Relaxed structures from a DFT study of Sb on La's site in La2O3 (P-3m1)

They can include metastable forms and reference structures, such as a clean host or a free molecule. Learned potentials proposed many of the starting structures, and made any amorphous part.

A periodic cell (La23O36Sb, charge +2), relaxed in r2SCAN:
60
Lattice="7.8705 0 -6.1266 -3.9353 6.8161 -6.1266 3.9353 6.8161 6.1266" pbc="T T T"
O 5.922 5.684 -8.377
O 1.861 5.789 -8.289
La 3.837 4.64 -7.693
La 5.846 7.858 -7.537
La 1.92 8.047 -7.54
O 3.938 9.088 -7.203
O 2.078 3.452 -6.176
O 4.087 6.479 -6.061
O 7.833 6.551 -6.098
O -0.212 6.981 -6.1
O 6.119 10.524 -6.06
O 7.851 0.557 -6.022
O 6.396 3.148 -6.022
Sb 7.872 2.272 -4.863
La 4.014 2.242 -4.635
La 2.065 5.602 -4.635
La 5.999 5.643 -4.593
La -1.977 5.766 -4.637
La -0.079 9.024 -4.593
La 3.937 9.088 -4.638
La 7.891 9.209 -4.635
La 5.888 12.595 -4.594
O -0.013 4.59 -4.125
O 4.06 4.486 -3.966
O 1.984 7.916 -4.011
O 5.928 7.982 -4.012
O 3.895 11.364 -4.009
O 7.862 11.494 -3.97
O 6.357 1.438 -3.83
O 7.909 4.001 -3.831
O -2.453 8.194 -3.829
O -0.002 2.272 -2.436
O 9.825 5.691 -2.251
O 3.934 2.252 -2.249
O 2.011 5.587 -2.193
O 6.056 5.716 -2.16
O -0.042 8.937 -2.162
O 7.934 9.168 -2.196
O 1.867 12.509 -2.193
O 3.937 9.09 -2.095
La 1.929 1.168 -1.639
La -0.005 4.497 -1.633
La 4.072 4.58 -1.566
La 9.882 7.966 -1.633
La -0.033 11.224 -1.571
La 1.992 7.864 -1.544
La 5.97 8.015 -1.544
La 3.846 11.386 -1.542
La 7.982 4.54 -1.412
O 3.921 6.699 -0.053
O 1.873 10.295 -0.05
O 8.118 6.914 0.03
O 1.497 3.109 0.103
O 5.542 3.445 0.065
La 3.937 9.09 1.371
La 1.904 5.628 1.49
La 5.786 5.634 1.492
O 1.94 7.917 2.001
O 5.949 7.943 1.999
O 3.825 4.466 2.156

A periodic cell (La23O36Sb), relaxed in r2SCAN:
60
Lattice="7.8705 0 -6.1266 -3.9353 6.8161 -6.1266 3.9353 6.8161 6.1266" pbc="T T T"
O 3.949 9.095 -8.478
O 1.944 5.748 -8.308
O 5.926 5.721 -8.345
La 3.938 4.552 -7.634
La 5.904 7.946 -7.607
La 1.978 7.978 -7.605
O 5.662 3.633 -6.183
O 3.957 6.92 -6.172
O 2.065 10.169 -6.174
O 5.827 10.193 -6.171
O 7.819 13.317 -6.194
O 1.989 3.452 -6.121
O 7.835 6.785 -6.098
O -0.009 6.87 -6.089
La 3.967 2.332 -4.639
La -2.006 5.676 -4.633
La 1.936 5.695 -4.593
La 5.918 5.658 -4.617
La -0.011 9.098 -4.62
La 3.947 9.096 -4.593
La 7.896 9.062 -4.591
La 5.939 12.516 -4.619
Sb 7.882 2.279 -4.408
O 6.061 1.242 -4.011
O 7.895 4.38 -4.01
O -2.113 8.031 -4.01
O -0.018 4.541 -3.947
O 3.914 4.591 -3.933
O 1.975 7.963 -3.94
O 5.914 7.951 -3.938
O 7.864 11.322 -3.935
O 3.953 11.371 -3.944
O 3.974 2.251 -2.223
O 1.924 5.696 -2.156
O 5.98 5.688 -2.174
O 9.817 5.676 -2.225
O -0.02 9.037 -2.182
O 7.902 9.046 -2.157
O 2.011 12.548 -2.166
O 0.01 2.276 -2.145
O 3.949 9.096 -2.133
La 1.99 1.19 -1.464
La -0.033 4.537 -1.46
La 7.901 4.545 -1.479
La 3.951 4.558 -1.504
La 9.88 7.924 -1.463
La 1.97 7.961 -1.504
La 5.919 7.95 -1.504
La 0.016 11.359 -1.507
La 3.954 11.376 -1.512
O 2.286 3.514 -0.072
O 3.958 6.803 0.009
O 7.946 6.803 0.026
O 1.953 10.237 0.005
La 2.015 5.65 1.491
La 5.942 5.721 1.534
La 3.943 9.093 1.513
O 3.998 4.555 2.182
O 1.996 7.935 2.174
O 5.925 7.993 2.168

A periodic cell (La23O36Sb, charge +1, atomic moments summing to 0.8 μB), relaxed in r2SCAN:
60
Lattice="7.8705 0 -6.1266 -3.9353 6.8161 -6.1266 3.9353 6.8161 6.1266" pbc="T T T"
O 5.924 5.757 -8.374
O 3.948 9.095 -8.408
O 1.952 5.773 -8.318
La 3.949 4.555 -7.639
La 5.911 7.937 -7.543
La 1.962 7.977 -7.546
O 5.717 3.612 -6.21
O 2.021 3.449 -6.116
O 7.82 6.774 -6.084
O -0.004 6.896 -6.079
O 3.978 6.902 -6.149
O 2.031 10.162 -6.15
O 5.833 10.223 -6.144
La 3.943 2.344 -4.66
La -2.007 5.65 -4.66
La 1.938 5.691 -4.584
La 5.902 5.666 -4.62
La -0.003 9.113 -4.621
La 3.945 9.097 -4.573
La 7.898 9.058 -4.585
La 5.943 12.506 -4.622
Sb 7.884 2.28 -4.291
O 6.147 1.301 -4.056
O 7.899 4.273 -4.055
O -2.207 8.08 -4.055
O -0.024 4.542 -3.965
O 3.924 4.587 -3.94
O 5.909 7.945 -3.937
O 1.969 7.97 -3.939
O 7.866 11.33 -3.942
O 3.963 11.373 -3.939
O 4 2.238 -2.247
O 0.009 2.278 -2.157
O 1.933 5.695 -2.16
O 6 5.668 -2.187
O 9.788 5.656 -2.249
O -0.044 9.029 -2.19
O 7.896 9.053 -2.161
O 2.011 12.538 -2.164
O 3.948 9.098 -2.12
La 1.992 1.188 -1.478
La -0.034 4.54 -1.476
La 3.948 4.548 -1.513
La 5.922 7.945 -1.51
La 9.879 7.92 -1.48
La 1.966 7.956 -1.511
La 0.011 11.366 -1.515
La 3.957 11.383 -1.511
La 7.904 4.557 -1.417
O 2.24 3.485 -0.089
O -0.055 13.374 -0.09
O 3.949 6.775 0.012
O 7.959 6.794 0.042
O 1.935 10.252 0.008
La 2.034 5.66 1.466
La 5.94 5.722 1.543
La 3.945 9.094 1.501
O 3.989 4.552 2.18
O 2.001 7.93 2.159
O 5.926 7.995 2.157

A periodic cell (La23O36Sb), relaxed in r2SCAN:
60
Lattice="7.8705 0 -6.1266 -3.9353 6.8161 -6.1266 3.9353 6.8161 6.1266" pbc="T T T"
O 5.945 5.76 -8.368
O 1.905 5.769 -8.299
La 3.931 4.552 -7.619
La 5.896 7.911 -7.532
La 1.937 7.979 -7.535
O 3.936 9.086 -7.373
O 5.667 3.575 -6.19
O 7.835 6.619 -6.055
O -0.15 6.947 -6.06
O 3.985 6.547 -6.023
O 6.114 10.397 -6.025
Sb 7.873 2.27 -4.803
La 3.938 9.087 -4.686
La 3.994 2.285 -4.634
La 5.881 5.604 -4.609
La -2 5.725 -4.635
La 1.989 5.659 -4.607
La -0.053 9.146 -4.61
La 7.877 9.114 -4.607
La 5.98 12.511 -4.615
O -0.028 4.545 -4.014
O 5.883 7.948 -4.024
O 1.978 7.973 -4.026
O 3.946 11.342 -4.027
O 6.322 1.387 -3.88
O 7.884 4.055 -3.882
O 3.915 4.51 -3.887
O -2.394 8.187 -3.878
O 7.916 11.358 -3.889
O 3.985 2.199 -2.241
O -0.001 2.27 -2.227
O 1.922 5.704 -2.203
O 6.014 5.688 -2.165
O 9.752 5.673 -2.242
O -0.044 8.986 -2.167
O 7.876 9.04 -2.203
O 3.937 9.089 -2.176
O 2.01 12.527 -2.205
La 1.982 7.941 -1.555
La 5.908 7.968 -1.554
La 3.92 11.357 -1.555
La 1.976 1.16 -1.549
La -0.02 4.536 -1.549
La 3.942 4.546 -1.49
La 9.853 7.932 -1.547
La -0.001 11.35 -1.496
La 7.913 4.556 -1.406
O 2.226 3.534 -0.063
O -0.019 13.336 -0.062
O 3.927 6.795 -0.038
O 1.953 10.243 -0.038
O 5.929 10.228 -0.038
O 5.646 3.5 0.1
O 8.06 6.884 0.07
La 1.953 5.624 1.492
La 5.873 5.674 1.518
La 3.936 9.087 1.473
O 1.979 7.923 2.113
O 5.923 7.979 2.112
O 3.917 4.579 2.238

A periodic cell (La47O72Sb, charge +2), relaxed in r2SCAN:
120
Lattice="-11.8058 -6.8161 0 0 -13.6322 0 -7.8705 0 12.2532" pbc="T T T"
O -11.798 -19.899 0.121
O -10.314 -17.317 0.121
O -11.8 -13.828 0.141
O -3.766 -13.536 0.143
O -1.488 -10.507 0.122
O -8.038 -6.719 0.141
Sb -11.802 -18.179 1.274
La -9.908 -14.818 1.522
La -5.887 -14.767 1.488
La -11.803 -11.377 1.491
La -7.87 -11.36 1.526
La -3.855 -11.402 1.525
La -1.901 -7.997 1.507
La -9.84 -7.869 1.524
La -5.91 -7.945 1.488
La -7.933 -4.578 1.506
La -3.933 -4.545 1.483
La -1.959 -1.062 1.507
O -7.909 -15.923 2.022
O -3.896 -9.117 2.022
O -11.797 -9.046 2.022
O -9.83 -12.542 2.147
O -5.867 -12.473 2.146
O -7.906 -9.071 2.147
O -5.937 -5.663 2.115
O -1.963 -5.724 2.116
O -3.895 -2.25 2.115
O -11.804 -16.431 2.284
O -1.51 -12.238 2.284
O -10.287 -5.42 2.284
O -13.714 -14.792 3.853
O -9.899 -14.795 3.885
O -5.905 -14.775 3.888
O -11.804 -11.356 3.889
O -3.881 -11.405 3.886
O -5.892 -7.953 3.888
O -13.78 -7.893 3.855
O -9.824 -7.887 3.886
O -7.916 -4.585 3.852
O -3.931 -4.547 3.903
O -7.869 -11.361 4
La -7.873 -15.924 4.587
La -13.772 -12.509 4.582
La -9.869 -12.517 4.593
La -5.869 -12.518 4.595
La -11.812 -9.077 4.587
La -7.866 -9.05 4.593
La -3.915 -9.088 4.588
La -5.908 -5.671 4.577
La -3.922 -2.272 4.577
La -13.764 -19.328 4.707
La -11.821 -15.906 4.707
La -9.827 -5.667 4.708
O -11.804 -18.179 5.024
O -7.871 -13.741 6.102
O -15.705 -13.64 6.074
O -11.847 -13.643 6.054
O -13.782 -10.193 6.074
O -9.925 -10.171 6.105
O -5.807 -10.173 6.102
O -7.849 -6.776 6.054
O -5.922 -3.439 6.073
O -3.903 -0.039 6.053
O -14.035 -16.839 6.183
O -11.847 -7.15 6.183
O -9.527 -3.283 6.182
La -7.867 -11.363 7.532
La -15.748 -18.075 7.634
La -9.74 -14.815 7.637
La -13.75 -14.74 7.631
La -15.737 -11.364 7.616
La -11.805 -11.346 7.631
La -13.806 -7.953 7.635
La -9.92 -8.015 7.635
La -5.884 -7.962 7.634
La -7.853 -4.579 7.631
La -11.801 -4.549 7.584
La -5.914 -1.148 7.629
O -11.753 -15.924 8.247
O -9.848 -12.51 8.205
O -5.883 -12.505 8.203
O -7.871 -9.074 8.205
O -9.873 -5.719 8.247
O -13.782 -5.631 8.247
O -13.756 -12.45 8.311
O -15.787 -9.104 8.311
O -5.864 -5.717 8.309
O -15.71 -15.818 8.39
O -11.892 -9.112 8.39
O -7.804 -2.342 8.39
O -7.869 -11.363 9.873
O -15.779 -18.102 10.14
O -9.75 -14.775 10.142
O -13.667 -14.721 10.13
O -15.739 -11.361 10.072
O -9.881 -8.032 10.142
O -13.867 -7.89 10.132
O -7.877 -4.661 10.132
O -11.804 -4.547 10.078
O -17.695 -14.834 10.159
O -11.753 -11.323 10.158
O -17.766 -7.933 10.158
La -17.746 -19.284 10.662
La -11.729 -15.934 10.731
La -15.615 -15.812 10.748
La -17.648 -12.547 10.749
La -9.789 -12.483 10.665
La -13.76 -12.426 10.748
La -7.873 -9.141 10.664
La -11.947 -9.03 10.746
La -9.897 -5.739 10.728
La -13.786 -5.605 10.73
La -7.85 -2.429 10.747
La -15.806 -9.116 10.751
O -13.737 -17.028 12.206
O -15.713 -13.606 12.214
O -17.694 -10.262 12.214
O -13.808 -10.219 12.215
O -11.832 -6.797 12.21
O -9.841 -3.45 12.21

A periodic cell (La47O72Sb), relaxed in r2SCAN:
120
Lattice="-11.8058 -6.8161 0 0 -13.6322 0 -7.8705 0 12.2532" pbc="T T T"
O -11.811 -13.697 0.021
O -3.881 -13.604 0.019
O -9.846 -10.218 -0.001
O -7.927 -6.783 0.023
La -9.812 -14.804 1.488
La -5.888 -14.755 1.51
La -11.804 -11.383 1.511
La -7.873 -11.361 1.492
La -3.921 -11.317 1.488
La -9.884 -7.96 1.489
La -1.99 -7.99 1.489
La -5.926 -7.944 1.51
La -7.896 -4.508 1.491
La -3.937 -4.545 1.491
La -1.927 -1.135 1.491
Sb -11.808 -18.176 1.729
O -11.802 -16.075 2.128
O -9.835 -12.517 2.15
O -5.892 -12.483 2.148
O -1.825 -12.406 2.127
O -9.992 -5.601 2.127
O -7.837 -15.888 2.215
O -11.811 -9.128 2.216
O -7.891 -9.085 2.151
O -3.97 -9.066 2.216
O -5.917 -5.669 2.152
O -1.973 -5.695 2.153
O -3.923 -2.268 2.153
O -11.808 -18.178 3.781
O -13.748 -14.786 3.938
O -9.858 -14.787 3.936
O -7.873 -11.362 3.93
O -3.914 -11.366 3.936
O -13.775 -7.918 3.94
O -9.848 -7.93 3.936
O -7.904 -4.56 3.939
O -3.938 -4.544 3.938
O -5.893 -14.756 3.961
O -11.804 -11.379 3.961
O -5.924 -7.946 3.961
La -13.782 -19.309 4.638
La -11.804 -15.902 4.636
La -7.865 -15.908 4.62
La -13.78 -12.506 4.596
La -9.829 -12.508 4.597
La -5.901 -12.482 4.597
La -11.816 -9.095 4.619
La -7.887 -9.094 4.597
La -3.94 -9.079 4.619
La -9.841 -5.688 4.636
La -5.912 -5.672 4.596
La -3.928 -2.27 4.595
O -15.731 -20.42 6.119
O -13.702 -17.08 6.071
O -9.913 -17.086 6.072
O -11.792 -13.659 6.118
O -7.879 -13.627 6.105
O -13.784 -10.212 6.088
O -9.832 -10.223 6.105
O -5.909 -10.233 6.105
O -7.903 -6.818 6.12
O -3.923 -6.816 6.088
O -11.811 -6.732 6.07
O -5.914 -3.422 6.088
La -15.76 -18.193 7.643
La -13.763 -14.754 7.63
La -9.849 -14.749 7.642
La -15.744 -11.36 7.61
La -11.796 -11.36 7.626
La -7.876 -11.363 7.646
La -9.818 -7.957 7.643
La -5.912 -7.965 7.626
La -13.794 -7.949 7.632
La -7.867 -4.564 7.632
La -5.913 -1.126 7.628
La -11.809 -4.545 7.653
O -15.728 -15.906 8.245
O -11.814 -9.074 8.245
O -7.882 -2.286 8.245
O -11.809 -15.904 8.287
O -13.777 -12.485 8.266
O -9.833 -12.486 8.304
O -5.922 -12.494 8.306
O -15.753 -9.094 8.267
O -7.869 -9.104 8.305
O -13.778 -5.681 8.287
O -9.84 -5.681 8.287
O -5.894 -5.686 8.266
O -17.73 -14.763 10.049
O -11.805 -11.379 10.05
O -15.753 -18.205 10.056
O -13.738 -14.736 10.07
O -9.861 -14.747 10.055
O -15.744 -11.359 10.071
O -7.875 -11.36 10.122
O -17.697 -7.939 10.05
O -13.822 -7.934 10.07
O -9.811 -7.945 10.055
O -7.865 -4.594 10.071
O -11.808 -4.544 10.094
La -15.74 -15.905 10.722
La -11.798 -15.9 10.738
La -17.701 -12.514 10.726
La -13.767 -12.479 10.726
La -15.762 -9.087 10.728
La -11.808 -9.084 10.722
La -13.784 -5.672 10.737
La -9.842 -5.691 10.738
La -7.875 -2.274 10.722
La -17.724 -19.306 10.795
La -9.832 -12.492 10.794
La -7.873 -9.1 10.794
O -13.783 -17.035 12.247
O -17.423 -16.889 12.187
O -10.116 -10.05 12.189
O -11.809 -6.825 12.248
O -9.832 -3.404 12.248
O -7.887 -0.326 12.188
O -15.747 -13.642 12.251
O -13.767 -10.221 12.251

A periodic cell (La47O72Sb, charge +1, atomic moments summing to 0.8 μB), relaxed in r2SCAN:
120
Lattice="-11.8058 -6.8161 0 0 -13.6322 0 -7.8705 0 12.2532" pbc="T T T"
O -5.938 -17.042 0.011
O -11.802 -13.714 0.047
O -7.896 -13.649 0.012
O -3.869 -13.589 0.046
O -9.841 -10.197 0.013
O -5.878 -10.237 0.012
O -7.944 -6.781 0.047
O -3.917 -6.844 0.013
O -1.954 -3.379 0.011
La -9.796 -14.786 1.467
La -5.883 -14.757 1.504
La -11.807 -11.386 1.505
La -7.871 -11.362 1.494
La -3.943 -11.315 1.466
La -9.874 -7.985 1.468
La -2.009 -7.977 1.463
La -5.925 -7.941 1.504
La -7.873 -4.5 1.463
La -3.936 -4.545 1.491
La -1.929 -1.159 1.462
Sb -11.806 -18.177 1.831
O -11.803 -16.183 2.067
O -1.73 -12.354 2.067
O -5.915 -5.666 2.146
O -1.976 -5.698 2.146
O -10.082 -5.546 2.066
O -3.918 -2.269 2.144
O -7.842 -15.889 2.195
O -9.833 -12.514 2.154
O -5.893 -12.484 2.153
O -11.807 -9.123 2.196
O -7.887 -9.087 2.154
O -3.966 -9.073 2.196
O -11.806 -18.177 3.837
O -13.727 -14.799 3.902
O -9.886 -14.796 3.904
O -7.872 -11.362 3.936
O -3.89 -11.387 3.903
O -13.771 -7.894 3.902
O -9.84 -7.9 3.904
O -7.923 -4.57 3.902
O -3.936 -4.544 3.934
O -5.892 -14.759 3.954
O -11.805 -11.375 3.955
O -5.918 -7.945 3.954
La -7.87 -15.903 4.604
La -13.781 -12.51 4.586
La -9.83 -12.51 4.595
La -5.897 -12.482 4.595
La -11.807 -9.09 4.605
La -7.886 -9.091 4.596
La -3.939 -9.087 4.604
La -5.912 -5.666 4.586
La -3.92 -2.27 4.583
La -13.793 -19.319 4.694
La -11.805 -15.885 4.694
La -9.824 -5.692 4.694
O -15.707 -20.421 6.105
O -13.711 -17.073 6.075
O -9.901 -17.079 6.076
O -11.803 -13.677 6.106
O -7.894 -13.645 6.09
O -13.777 -10.189 6.078
O -9.84 -10.198 6.091
O -5.882 -10.237 6.091
O -7.912 -6.798 6.105
O -3.906 -6.832 6.078
O -11.811 -6.744 6.075
O -5.933 -3.427 6.078
La -13.771 -14.749 7.647
La -15.742 -11.36 7.598
La -7.872 -11.36 7.637
La -11.795 -11.349 7.623
La -13.793 -7.958 7.647
La -5.9 -7.966 7.623
La -7.856 -4.557 7.647
La -5.921 -1.132 7.624
La -15.766 -18.194 7.653
La -9.844 -14.739 7.652
La -9.813 -7.963 7.652
La -11.808 -4.545 7.67
O -15.728 -15.909 8.261
O -11.811 -15.904 8.291
O -13.776 -12.478 8.262
O -9.835 -12.477 8.285
O -5.924 -12.502 8.287
O -15.757 -9.097 8.262
O -11.81 -9.073 8.261
O -7.857 -9.102 8.285
O -13.775 -5.684 8.292
O -9.837 -5.676 8.29
O -5.887 -5.687 8.262
O -7.884 -2.283 8.261
O -17.726 -14.76 10.047
O -11.807 -11.377 10.047
O -17.696 -7.944 10.048
O -15.75 -18.207 10.062
O -13.744 -14.737 10.089
O -9.863 -14.747 10.061
O -15.742 -11.359 10.07
O -7.873 -11.36 10.105
O -13.817 -7.942 10.089
O -9.809 -7.942 10.061
O -7.858 -4.587 10.089
O -11.807 -4.545 10.114
La -15.747 -15.91 10.725
La -11.795 -15.895 10.737
La -17.692 -12.519 10.721
La -13.763 -12.471 10.721
La -15.769 -9.091 10.722
La -11.799 -9.09 10.725
La -13.79 -5.675 10.739
La -9.836 -5.695 10.737
La -7.875 -2.265 10.725
La -17.735 -19.307 10.782
La -9.824 -12.478 10.781
La -7.865 -9.111 10.781
O -17.487 -16.914 12.167
O -10.061 -10.093 12.167
O -7.875 -0.257 12.166

A periodic cell (La23O36Sb), relaxed in r2SCAN:
60
Lattice="7.8705 0 -6.1266 -3.9353 6.8161 -6.1266 3.9353 6.8161 6.1266" pbc="T T T"
O 3.954 9.093 -8.55
O 5.896 5.733 -8.387
O 1.945 5.693 -8.27
La 3.94 4.542 -7.651
La 1.965 7.967 -7.713
La 5.887 7.951 -7.632
O 5.701 3.675 -6.222
O 3.989 6.888 -6.167
O 5.832 10.127 -6.213
O 2.056 10.165 -6.164
O 1.938 3.408 -6.097
O -0.042 6.795 -6.069
O 7.833 6.792 -6.098
La -2.008 5.662 -4.655
La 3.923 2.304 -4.585
La 1.914 5.644 -4.596
La 5.896 5.65 -4.621
La 3.948 9.044 -4.602
La 7.885 9.048 -4.579
La 0.04 9.061 -4.646
La 5.915 12.522 -4.601
Sb 8.147 2.441 -4.539
O 7.928 4.414 -3.994
O -2.066 8.063 -4.036
O 3.97 11.326 -3.966
O 7.85 11.313 -3.959
O 5.75 1.089 -3.944
O -0.035 4.518 -3.943
O 3.908 4.578 -3.905
O 1.978 7.9 -3.945
O 5.916 7.927 -3.923
O 5.927 5.637 -2.167
O 9.825 5.666 -2.203
O -0.001 9.015 -2.225
O 2.007 12.469 -2.206
O -0.011 2.252 -2.137
O 3.873 2.298 -2.077
O 1.927 5.627 -2.103
O 7.895 9.042 -2.133
O 3.934 9.054 -2.146
La 1.918 1.077 -1.473
La -0.091 4.524 -1.479
La 7.896 4.519 -1.479
La 3.951 4.572 -1.501
La 1.958 7.923 -1.509
La 5.924 7.927 -1.499
La 0.009 11.326 -1.536
La 3.947 11.328 -1.515
La 9.866 7.919 -1.437
O 0.041 13.324 -0.134
O 3.934 6.785 -0.003
O 7.865 6.756 -0.033
O 1.948 10.187 0.005
O 1.874 3.363 0.23
La 2.017 5.68 1.511
La 5.954 5.677 1.514
La 3.936 9.081 1.528
O 3.981 4.519 2.117
O 1.981 7.937 2.202
O 5.906 7.942 2.183

A periodic cell (La23O36Sb, charge +2), relaxed in HSE06:
60
Lattice="7.8705 0 -6.1266 -3.9353 6.8161 -6.1266 3.9353 6.8161 6.1266" pbc="T T T"
O 5.92 5.673 -8.369
O 1.849 5.792 -8.303
La 3.818 4.651 -7.702
La 5.843 7.851 -7.556
La 1.915 8.056 -7.557
O 3.938 9.088 -7.197
O 2.084 3.45 -6.172
O 4.088 6.465 -6.069
O 7.835 6.544 -6.093
O -0.217 6.984 -6.09
O 6.131 10.53 -6.069
O 7.848 0.558 -6.022
O 6.4 3.148 -6.022
Sb 7.872 2.271 -4.87
La 4.002 2.238 -4.622
La 2.071 5.59 -4.628
La 5.998 5.65 -4.601
La -1.97 5.752 -4.622
La -0.071 9.022 -4.599
La 3.936 9.088 -4.64
La 7.896 9.218 -4.626
La 5.883 12.591 -4.603
O -0.006 4.584 -4.108
O 4.068 4.488 -3.966
O 1.993 7.911 -4.019
O 5.925 7.992 -4.019
O 3.89 11.359 -4.018
O 7.853 11.5 -3.966
O 6.349 1.434 -3.837
O 7.908 4.008 -3.837
O -2.447 8.186 -3.838
O 0.001 2.273 -2.416
O 3.923 2.261 -2.242
O 2.018 5.586 -2.194
O 6.06 5.73 -2.176
O 9.836 5.697 -2.245
O -0.036 8.929 -2.177
O 7.931 9.179 -2.194
O 1.861 12.502 -2.192
O 3.936 9.088 -2.104
La 1.926 1.161 -1.619
La 0.003 4.495 -1.62
La 4.087 4.593 -1.575
La 1.998 7.859 -1.56
La 5.971 8.026 -1.56
La 9.882 7.976 -1.62
La -0.032 11.205 -1.578
La 3.839 11.382 -1.558
La 7.989 4.541 -1.43
O 3.92 6.697 -0.049
O 8.125 6.92 0.034
O 1.873 10.299 -0.046
O 1.496 3.107 0.105
O 5.529 3.452 0.058
La 3.938 9.087 1.399
La 1.907 5.639 1.504
La 5.777 5.635 1.502
O 1.938 7.924 2.018
O 5.944 7.937 2.02
O 3.823 4.457 2.158

A periodic cell (La23O36Sb, charge +1, net moment 1 μB), relaxed in HSE06:
60
Lattice="7.8705 0 -6.1266 -3.9353 6.8161 -6.1266 3.9353 6.8161 6.1266" pbc="T T T"
O 5.919 5.76 -8.379
O 3.949 9.095 -8.401
O 1.951 5.777 -8.32
La 3.949 4.551 -7.648
La 5.914 7.929 -7.546
La 1.957 7.975 -7.547
O 5.704 3.625 -6.217
O 2.034 10.161 -6.151
O 2.022 3.449 -6.117
O 7.816 6.768 -6.08
O -0.005 6.905 -6.077
O 3.979 6.901 -6.149
O 5.831 10.22 -6.147
La 3.942 2.35 -4.655
La -2.012 5.648 -4.655
La 1.931 5.69 -4.57
La 5.896 5.66 -4.615
La -0.001 9.122 -4.616
La 3.947 9.094 -4.564
La 7.902 9.052 -4.57
La 5.947 12.499 -4.617
Sb 7.883 2.279 -4.269
O 6.158 1.305 -4.058
O 7.901 4.261 -4.057
O -2.216 8.088 -4.058
O -0.028 4.542 -3.969
O 3.918 4.589 -3.937
O 5.908 7.942 -3.938
O 1.968 7.972 -3.939
O 7.864 11.323 -3.94
O 3.964 11.369 -3.941
O 4.008 2.24 -2.251
O 9.786 5.654 -2.253
O 0.011 2.279 -2.152
O 1.93 5.7 -2.158
O 6.004 5.668 -2.189
O -0.051 9.028 -2.192
O 7.895 9.048 -2.16
O 2.013 12.54 -2.162
O 3.947 9.096 -2.121
La 1.994 1.192 -1.49
La -0.038 4.54 -1.489
La 3.945 4.55 -1.52
La 5.923 7.944 -1.521
La 9.883 7.92 -1.491
La 1.961 7.96 -1.521
La 0.012 11.369 -1.52
La 3.957 11.384 -1.523
La 7.908 4.564 -1.419
O 2.259 3.49 -0.095
O -0.061 13.357 -0.095
O 3.949 6.773 0.01
O 7.966 6.794 0.044
O 1.932 10.254 0.01
La 2.042 5.658 1.472
La 3.946 9.094 1.517
La 5.943 5.728 1.556
O 3.995 4.556 2.185
O 2.005 7.927 2.157
O 5.928 7.998 2.155

A periodic cell (La23O36Sb), relaxed in HSE06:
60
Lattice="7.8705 0 -6.1266 -3.9353 6.8161 -6.1266 3.9353 6.8161 6.1266" pbc="T T T"
O 3.95 9.096 -8.482
O 1.948 5.748 -8.309
O 5.918 5.725 -8.348
La 3.94 4.546 -7.638
La 5.906 7.944 -7.612
La 1.977 7.978 -7.613
O 5.655 3.639 -6.189
O 3.956 6.924 -6.176
O 2.066 10.168 -6.177
O 5.824 10.191 -6.173
O 7.817 13.306 -6.196
O 1.99 3.449 -6.122
O 7.836 6.778 -6.093
O -0.01 6.879 -6.086
La 3.965 2.34 -4.627
La -2.013 5.67 -4.628
La 1.929 5.693 -4.577
La 5.915 5.656 -4.609
La 7.898 9.049 -4.576
La -0.016 9.107 -4.61
La 3.945 9.095 -4.591
La 5.941 12.518 -4.612
Sb 7.883 2.28 -4.397
O 6.062 1.245 -4.007
O 7.896 4.378 -4.005
O -0.023 4.54 -3.953
O -2.115 8.032 -4.005
O 3.912 4.597 -3.93
O 5.91 7.948 -3.941
O 1.971 7.966 -3.943
O 7.859 11.313 -3.933
O 3.957 11.369 -3.944
O 3.981 2.256 -2.222
O 1.924 5.699 -2.156
O 5.98 5.687 -2.175
O 9.817 5.669 -2.225
O -0.023 9.04 -2.181
O 7.898 9.043 -2.157
O 2.016 12.547 -2.163
O 0.011 2.277 -2.139
O 3.946 9.096 -2.139
La 1.997 1.188 -1.479
La -0.033 4.545 -1.479
La 7.901 4.548 -1.484
La 3.943 4.559 -1.511
La 5.918 7.95 -1.518
La 9.876 7.919 -1.48
La 1.968 7.96 -1.519
La 0.022 11.365 -1.511
La 3.954 11.378 -1.519
O 2.297 3.52 -0.074
O 3.96 6.803 0.006
O 7.949 6.808 0.032
O 1.952 10.229 0.005
La 2.023 5.646 1.499
La 5.947 5.727 1.55
La 3.946 9.093 1.526
O 4.005 4.557 2.189
O 2.002 7.931 2.17
O 5.926 7.995 2.167

A periodic cell (La23O36Sb, charge +2), relaxed in DD-RSH-CAM:
60
Lattice="7.8705 0 -6.1266 -3.9353 6.8161 -6.1266 3.9353 6.8161 6.1266" pbc="T T T"
O 5.405 8.189 -9.955
O 5.924 5.678 -8.379
O 1.844 5.8 -8.295
La 3.819 4.656 -7.707
La 5.833 7.843 -7.563
La 1.911 8.066 -7.564
O 3.937 9.087 -7.173
O 2.098 3.45 -6.17
O 4.106 6.449 -6.071
O 7.835 6.52 -6.089
O -0.238 6.995 -6.089
O 6.136 10.554 -6.072
O 7.841 0.585 -6.017
O 6.426 3.14 -6.017
Sb 7.871 2.272 -4.869
La 3.999 2.235 -4.621
La 2.082 5.584 -4.621
La 6.003 5.65 -4.597
La -1.965 5.753 -4.622
La -0.074 9.017 -4.597
La 3.936 9.089 -4.642
La 7.899 9.232 -4.621
La 5.881 12.595 -4.595
O 0 4.583 -4.114
O 4.071 4.483 -3.964
O 1.998 7.905 -4.018
O 5.93 8 -4.018
O 3.881 11.358 -4.016
O 7.858 11.506 -3.965
O 6.359 1.448 -3.828
O 7.916 3.993 -3.827
O 0.001 2.272 -2.429
O 3.925 2.257 -2.251
O 9.83 5.697 -2.253
O 2.018 5.585 -2.197
O 6.071 5.727 -2.17
O -0.042 8.919 -2.171
O 7.93 9.177 -2.199
O 1.861 12.501 -2.198
O 3.937 9.088 -2.1
La 1.927 1.162 -1.621
La -0.001 4.495 -1.622
La 4.093 4.59 -1.58
La 1.998 7.853 -1.569
La 5.977 8.027 -1.569
La 9.883 7.975 -1.622
La -0.038 11.2 -1.581
La 3.835 11.384 -1.569
La 8 4.535 -1.434
O 3.913 6.685 -0.045
O 8.148 6.932 0.038
O 1.867 10.312 -0.045
O 1.476 3.09 0.11
O 5.505 3.444 0.054
La 3.937 9.089 1.394
La 1.904 5.645 1.505
La 5.766 5.63 1.504
O 1.938 7.93 2.013
O 5.938 7.934 2.014
O 3.817 4.459 2.16
